Computed properties of VMo2O8 (P-3m1)

VMo2O8 was derived from WMo2O8 (P-3m1) by replacing W by Cr, then replacing Cr by V.

Method
VASP relaxed the cell in r2SCAN+rVV10, with PBE PAW potentials (O, V_sv, Mo_sv), a 520 eV cutoff, Gaussian smearing of 0.1 eV. A copy was also relaxed with rev-vdW-DF2 (VASP).

Computing times, on virtual CPUs of a shared AMD EPYC server
Method | k-points | One run
r2SCAN+rVV10 (VASP) | 6×6×5 | not given
rev-vdW-DF2 (VASP) | 6×6×5 | not given
r2SCAN+rVV10+SOC (VASP) | 6×6×5 | not given
TASK (VASP) | 6×6×5 | not given
SCAN (VASP) | 6×6×5 | not given
HSE12s (VASP) | 4×4×3 | not given
PBEsol+DMFT (w2dynamics) | 8×8×6 | 15 min on 8 CPUs
One run is the wall time to compute the 11-atom cell from scratch, at fixed geometry with those k-points, plus any analysis of its bands, orbitals and charges, which differs between methods. DMFT's k-points and times are for primitive cells, which can have fewer atoms, and one run covers its bands and all the iterations of its loop.

r2SCAN+rVV10 tends to overstate a metal's moments. r2SCAN+rVV10 often misses the gap of magnetic compounds like this one. The density of states is a broadened average over interpolated bands, and can be 20% or more from the value at the Fermi level itself. The spins were started parallel, and another order may lie lower.

Structure
Trigonal, P-3m1 (No. 164), with a = 5.581 Å, c = 5.867 Å
O 2d (2/3, 1/3, 0.419), 6i (0.1595, 0.3189, 0.185)
Mo 2d (1/3, 2/3, 0.289)
V 1a (0, 0, 0)

Properties
Property | Method and value
Formation energy (eV/atom) | r2SCAN+rVV10 gives −2.232, rev-vdW-DF2 gives −2.183
Spin moment per atom (μB) | r2SCAN+rVV10 gives 0.09, rev-vdW-DF2 gives 0.09
Volume per atom (Å³) | r2SCAN+rVV10 gives 14.39, rev-vdW-DF2 gives 14.87
Density of states within 0.4 eV of E_F (states/eV per atom) | r2SCAN+rVV10 gives 0.21, rev-vdW-DF2 gives 0.28

It has no band gap in r2SCAN+rVV10, and the states at the Fermi level are mainly V d. The hybrid HSE06 in the program VASP has no result, as it failed a test of convergence. Dynamical mean-field theory (PBEsol+DMFT in w2dynamics; U = 5.8 eV and J = 0.64 eV on V d; a static U of 8 eV on O p) describes the paramagnet at 600 K. Such results depend on U and J, and some true Mott insulators stay metals. The paramagnet is a bad metal, in which d electrons of V scatter too strongly to form quasiparticles, so it has no mass enhancement. It has unscreened d moments of up to 0.9 μB.